Relaxed structures: Ru

In pure Ru, a fraction x of the Ru atoms was replaced by Ir. Every composition used one cell of 4 atoms, and the atoms and the lattice relaxed.

IrRu3 (Imm2), relaxed in PBEsol (VASP):
{"group": "Imm2", "cell": {"a": 2.701, "b": 8.547, "c": 4.677}, "sites": [["Ir", "2b", 0, 0.5, 0.6667], ["Ru", "2a", 0, 0, 0.6665], ["Ru", "4d", 0, 0.2505, 0.3334]]}

IrRu (C2/m), relaxed in PBEsol (VASP):
{"group": "C2/m", "cell": {"a": 9.797, "b": 2.707, "c": 4.697, "beta": 118.4}, "sites": [["Ir", "4i", 0.1241, 0, 0.7912], ["Ru", "4i", 0.1255, 0.5, 0.2917]]}

Ir3Ru (Imm2), relaxed in PBEsol (VASP):
{"group": "Imm2", "cell": {"a": 2.715, "b": 8.71, "c": 4.709}, "sites": [["Ir", "2a", 0, 0, 0.3332], ["Ir", "4d", 0, 0.2492, 0.6671], ["Ru", "2b", 0, 0.5, 0.3327]]}

Ir (Cmcm), relaxed in PBEsol (VASP):
{"group": "Cmcm", "cell": {"a": 2.719, "b": 4.714, "c": 4.414}, "sites": [["Ir", "4c", 0, 0.3332, 0.25]]}
